Relaxed structures: Ba5SnGe2

In Ba5SnGe2, one Ba atom in 20 (14-fold site) was replaced by Ca or Rb. All runs used one cell of 32 atoms, in which the atoms and the lattice relaxed.

Ba5SnGe2 (Fmmm), relaxed in r2SCAN (our DFT code):
{"group": "Fmmm", "cell": {"a": 12.348, "b": 12.349, "c": 16.875}, "sites": [["Ba", "8e", 0.25, 0.25, 0], ["Ba", "16m", 0, 0.1805, 0.1368], ["Ba", "16n", 0.1805, 0, 0.3632], ["Ge", "8g", 0.1068, 0, 0], ["Ge", "8h", 0, 0.1068, 0.5], ["Sn", "8f", 0.25, 0.25, 0.25]]}

Ba5SnGe2 (Fmmm), relaxed in PBEsol (our DFT code):
{"group": "Fmmm", "cell": {"a": 12.099, "b": 12.103, "c": 16.623}, "sites": [["Ba", "8e", 0.25, 0.25, 0], ["Ba", "16m", 0, 0.1795, 0.3609], ["Ba", "16n", 0.1794, 0, 0.1391], ["Ge", "8g", 0.1071, 0, 0.5], ["Ge", "8h", 0, 0.1071, 0], ["Sn", "8f", 0.25, 0.25, 0.25]]}

Ba5SnGe2 (Fmmm), relaxed in r2SCAN+D3(BJ)-ATM (our DFT code):
{"group": "Fmmm", "cell": {"a": 12.29, "b": 12.292, "c": 16.739}, "sites": [["Ba", "8e", 0.25, 0.25, 0], ["Ba", "16m", 0, 0.1804, 0.3627], ["Ba", "16n", 0.1804, 0, 0.1373], ["Ge", "8g", 0.1069, 0, 0.5], ["Ge", "8h", 0, 0.1069, 0], ["Sn", "8f", 0.25, 0.25, 0.25]]}

Ba5SnGe2 (Fmmm), relaxed in HSE06 (our DFT code):
{"group": "Fmmm", "cell": {"a": 12.376, "b": 12.377, "c": 16.871}, "sites": [["Ba", "8e", 0.25, 0.25, 0], ["Ba", "16m", 0, 0.18, 0.1363], ["Ba", "16n", 0.18, 0, 0.3637], ["Ge", "8g", 0.1071, 0, 0], ["Ge", "8h", 0, 0.1071, 0.5], ["Sn", "8f", 0.25, 0.25, 0.25]]}

Ba5SnGe2 (started in Fmmm), relaxed in HISS (our DFT code):
{"group": "I4/mcm", "cell": {"a": 8.748, "c": 16.828}, "sites": [["Ba", "4c", 0, 0, 0], ["Ba", "16l", 0.1806, 0.3194, 0.3642], ["Ge", "8h", 0.1065, 0.3935, 0], ["Sn", "4a", 0, 0, 0.25]]}

Ba5SnGe2 (Fmmm), relaxed in optB88-vdW (CP2K):
{"group": "Fmmm", "cell": {"a": 12.395, "b": 12.404, "c": 17.08}, "sites": [["Ba", "8e", 0.25, 0.25, 0], ["Ba", "16m", 0, 0.1779, 0.3604], ["Ba", "16n", 0.1776, 0, 0.1396], ["Ge", "8g", 0.1089, 0, 0.5], ["Ge", "8h", 0, 0.1089, 0], ["Sn", "8f", 0.25, 0.25, 0.25]]}

Ca substituting for Ba (14-fold site) in Ba5SnGe2 (Fmmm), 1 in 20, relaxed in r2SCAN (our DFT code):
{"group": "C2/m", "cell": {"a": 12.25, "b": 16.932, "c": 12.251, "beta": 90.04}, "sites": [["Ba", "2b", 0, 0.5, 0], ["Ba", "2c", 0, 0, 0.5], ["Ba", "2d", 0, 0.5, 0.5], ["Ba", "8j", 0.0685, 0.1356, 0.2461], ["Ba", "8j", 0.0701, 0.3629, 0.7501], ["Ba", "8j", 0.2454, 0.1357, 0.9317], ["Ba", "8j", 0.2494, 0.137, 0.5703], ["Ca", "2a", 0, 0, 0], ["Ge", "4i", 0.1394, 0, 0.7548], ["Ge", "4i", 0.1444, 0.5, 0.2499], ["Ge", "4i", 0.2451, 0, 0.1395], ["Ge", "4i", 0.2499, 0, 0.3557], ["Sn", "4g", 0, 0.2511, 0], ["Sn", "4h", 0, 0.2502, 0.5]]}

Ca substituting for Ba (14-fold site) in Ba5SnGe2 (Fmmm), 1 in 20, relaxed in PBEsol (our DFT code):
{"group": "C2/m", "cell": {"a": 12.012, "b": 16.704, "c": 12.008, "beta": 90.05}, "sites": [["Ba", "2b", 0, 0.5, 0], ["Ba", "2c", 0, 0, 0.5], ["Ba", "2d", 0, 0.5, 0.5], ["Ba", "8j", 0.0694, 0.1379, 0.2461], ["Ba", "8j", 0.0709, 0.3611, 0.7501], ["Ba", "8j", 0.2453, 0.1378, 0.9307], ["Ba", "8j", 0.2494, 0.1391, 0.5712], ["Ca", "2a", 0, 0, 0], ["Ge", "4i", 0.1392, 0, 0.7548], ["Ge", "4i", 0.1442, 0.5, 0.2499], ["Ge", "4i", 0.2451, 0, 0.1394], ["Ge", "4i", 0.2497, 0, 0.3561], ["Sn", "4g", 0, 0.2519, 0], ["Sn", "4h", 0, 0.2499, 0.5]]}

Ca substituting for Ba (14-fold site) in Ba5SnGe2 (Fmmm), 1 in 20, relaxed in r2SCAN+D3(BJ)-ATM (our DFT code):
{"group": "C2/m", "cell": {"a": 12.191, "b": 16.839, "c": 12.191, "beta": 90.03}, "sites": [["Ba", "2b", 0, 0.5, 0], ["Ba", "2c", 0, 0, 0.5], ["Ba", "2d", 0, 0.5, 0.5], ["Ba", "8j", 0.0691, 0.1365, 0.7539], ["Ba", "8j", 0.0694, 0.3632, 0.2499], ["Ba", "8j", 0.2456, 0.136, 0.0682], ["Ba", "8j", 0.2493, 0.1372, 0.4298], ["Ca", "2a", 0, 0, 0], ["Ge", "4i", 0.1387, 0, 0.2448], ["Ge", "4i", 0.1448, 0.5, 0.7502], ["Ge", "4i", 0.245, 0, 0.8605], ["Ge", "4i", 0.2499, 0, 0.6441], ["Sn", "4g", 0, 0.2513, 0], ["Sn", "4h", 0, 0.2503, 0.5]]}

Ca substituting for Ba (14-fold site) in Ba5SnGe2 (Fmmm), 1 in 20, relaxed in HSE06 (our DFT code):
{"group": "C2/m", "cell": {"a": 12.277, "b": 16.944, "c": 12.278, "beta": 90.02}, "sites": [["Ba", "2b", 0, 0.5, 0], ["Ba", "2c", 0, 0, 0.5], ["Ba", "2d", 0, 0.5, 0.5], ["Ba", "8j", 0.0691, 0.1351, 0.246], ["Ba", "8j", 0.0703, 0.3633, 0.7501], ["Ba", "8j", 0.2454, 0.1352, 0.9313], ["Ba", "8j", 0.2495, 0.1367, 0.5706], ["Ca", "2a", 0, 0, 0], ["Ge", "4i", 0.1394, 0, 0.7541], ["Ge", "4i", 0.1442, 0.5, 0.2499], ["Ge", "4i", 0.246, 0, 0.1396], ["Ge", "4i", 0.25, 0.5, 0.644], ["Sn", "4g", 0, 0.2509, 0], ["Sn", "4h", 0, 0.25, 0.5]]}

Ca substituting for Ba (14-fold site) in Ba5SnGe2 (Fmmm), 1 in 20, relaxed in HISS (our DFT code):
{"group": "C2/m", "cell": {"a": 12.269, "b": 16.909, "c": 12.268, "beta": 90.0}, "sites": [["Ba", "2b", 0, 0.5, 0], ["Ba", "2c", 0, 0, 0.5], ["Ba", "2d", 0, 0.5, 0.5], ["Ba", "8j", 0.0685, 0.1347, 0.2462], ["Ba", "8j", 0.0698, 0.3637, 0.7502], ["Ba", "8j", 0.2456, 0.1348, 0.9317], ["Ba", "8j", 0.2495, 0.1362, 0.5699], ["Ca", "2a", 0, 0, 0], ["Ge", "4i", 0.1401, 0, 0.754], ["Ge", "4i", 0.1448, 0.5, 0.2498], ["Ge", "4i", 0.246, 0, 0.1403], ["Ge", "4i", 0.2499, 0, 0.3553], ["Sn", "4g", 0, 0.2508, 0], ["Sn", "4h", 0, 0.2501, 0.5]]}

Rb substituting for Ba (14-fold site) in Ba5SnGe2 (Fmmm), 1 in 20, relaxed in r2SCAN (our DFT code):
{"group": "C2/m", "cell": {"a": 12.331, "b": 16.953, "c": 12.333, "beta": 90.05}, "sites": [["Ba", "2b", 0, 0.5, 0], ["Ba", "2c", 0, 0, 0.5], ["Ba", "2d", 0, 0.5, 0.5], ["Ba", "8j", 0.0681, 0.362, 0.2506], ["Ba", "8j", 0.0686, 0.1339, 0.7545], ["Ba", "8j", 0.2458, 0.1339, 0.0678], ["Ba", "8j", 0.2498, 0.1381, 0.431], ["Ge", "4i", 0.143, 0.5, 0.7495], ["Ge", "4i", 0.1466, 0, 0.2582], ["Ge", "4i", 0.242, 0.5, 0.1475], ["Ge", "4i", 0.2499, 0.5, 0.3577], ["Rb", "2a", 0, 0, 0], ["Sn", "4g", 0, 0.2555, 0], ["Sn", "4h", 0, 0.2479, 0.5]]}

Rb substituting for Ba (14-fold site) in Ba5SnGe2 (Fmmm), 1 in 20, relaxed in PBEsol (our DFT code):
{"group": "C2/m", "cell": {"a": 12.095, "b": 16.699, "c": 12.102, "beta": 90.01}, "sites": [["Ba", "2b", 0, 0.5, 0], ["Ba", "2c", 0, 0, 0.5], ["Ba", "2d", 0, 0.5, 0.5], ["Ba", "8j", 0.0689, 0.3602, 0.2506], ["Ba", "8j", 0.0699, 0.1363, 0.754], ["Ba", "8j", 0.246, 0.1361, 0.0692], ["Ba", "8j", 0.2498, 0.3602, 0.5694], ["Ge", "4i", 0.1421, 0.5, 0.7499], ["Ge", "4i", 0.1461, 0, 0.2586], ["Ge", "4i", 0.2416, 0.5, 0.1468], ["Ge", "4i", 0.2498, 0, 0.6417], ["Rb", "2a", 0, 0, 0], ["Sn", "4g", 0, 0.2557, 0], ["Sn", "4h", 0, 0.2476, 0.5]]}

Rb substituting for Ba (14-fold site) in Ba5SnGe2 (Fmmm), 1 in 20, relaxed in r2SCAN+D3(BJ)-ATM (our DFT code):
{"group": "C2/m", "cell": {"a": 12.269, "b": 16.848, "c": 12.27, "beta": 90.02}, "sites": [["Ba", "2b", 0, 0.5, 0], ["Ba", "2c", 0, 0, 0.5], ["Ba", "2d", 0, 0.5, 0.5], ["Ba", "8j", 0.0677, 0.3619, 0.7498], ["Ba", "8j", 0.0688, 0.1346, 0.2455], ["Ba", "8j", 0.2455, 0.1345, 0.9318], ["Ba", "8j", 0.2497, 0.3618, 0.4316], ["Ge", "4i", 0.1431, 0.5, 0.2505], ["Ge", "4i", 0.1463, 0, 0.7418], ["Ge", "4i", 0.2422, 0.5, 0.853], ["Ge", "4i", 0.2498, 0.5, 0.6425], ["Rb", "2a", 0, 0, 0], ["Sn", "4g", 0, 0.2556, 0], ["Sn", "4h", 0, 0.2479, 0.5]]}

Rb substituting for Ba (14-fold site) in Ba5SnGe2 (Fmmm), 1 in 20, relaxed in HSE06 (our DFT code):
{"group": "C2/m", "cell": {"a": 12.346, "b": 16.987, "c": 12.346, "beta": 90.02}, "sites": [["Ba", "2b", 0, 0.5, 0], ["Ba", "2c", 0, 0, 0.5], ["Ba", "2d", 0, 0.5, 0.5], ["Ba", "8j", 0.0686, 0.3623, 0.2503], ["Ba", "8j", 0.0693, 0.1338, 0.7544], ["Ba", "8j", 0.2459, 0.1338, 0.0686], ["Ba", "8j", 0.2499, 0.1378, 0.4306], ["Ge", "4i", 0.1431, 0.5, 0.7494], ["Ge", "4i", 0.1465, 0, 0.2585], ["Ge", "4i", 0.2418, 0.5, 0.1473], ["Ge", "4i", 0.25, 0.5, 0.3577], ["Rb", "2a", 0, 0, 0], ["Sn", "4g", 0, 0.2558, 0], ["Sn", "4h", 0, 0.2481, 0.5]]}

Rb substituting for Ba (14-fold site) in Ba5SnGe2 (Fmmm), 1 in 20, relaxed in HISS (our DFT code):
{"group": "C2/m", "cell": {"a": 12.336, "b": 16.952, "c": 12.336, "beta": 90.03}, "sites": [["Ba", "2b", 0, 0.5, 0], ["Ba", "2c", 0, 0, 0.5], ["Ba", "2d", 0, 0.5, 0.5], ["Ba", "8j", 0.068, 0.3627, 0.2503], ["Ba", "8j", 0.0686, 0.1334, 0.7546], ["Ba", "8j", 0.2458, 0.1333, 0.0679], ["Ba", "8j", 0.2499, 0.1374, 0.4312], ["Ge", "4i", 0.1438, 0.5, 0.7492], ["Ge", "4i", 0.1471, 0, 0.2581], ["Ge", "4i", 0.2422, 0.5, 0.1479], ["Ge", "4i", 0.2498, 0.5, 0.3569], ["Rb", "2a", 0, 0, 0], ["Sn", "4g", 0, 0.2558, 0], ["Sn", "4h", 0, 0.2481, 0.5]]}

Rb substituting for Ba (14-fold site) in Ba5SnGe2 (Fmmm), 1 in 20, relaxed in optB88-vdW (CP2K):
{"group": "C2/m", "cell": {"a": 12.383, "b": 17.156, "c": 12.392, "beta": 90.03}, "sites": [["Ba", "2b", 0, 0.5, 0], ["Ba", "2c", 0, 0, 0.5], ["Ba", "2d", 0, 0.5, 0.5], ["Ba", "8j", 0.0703, 0.3598, 0.7498], ["Ba", "8j", 0.0711, 0.1368, 0.2458], ["Ba", "8j", 0.2458, 0.1367, 0.9297], ["Ba", "8j", 0.2497, 0.3598, 0.4291], ["Ge", "4i", 0.1405, 0.5, 0.2501], ["Ge", "4i", 0.1444, 0, 0.7423], ["Ge", "4i", 0.2426, 0.5, 0.8549], ["Ge", "4i", 0.2499, 0, 0.3599], ["Rb", "2a", 0, 0, 0], ["Sn", "4g", 0, 0.2554, 0], ["Sn", "4h", 0, 0.2478, 0.5]]}
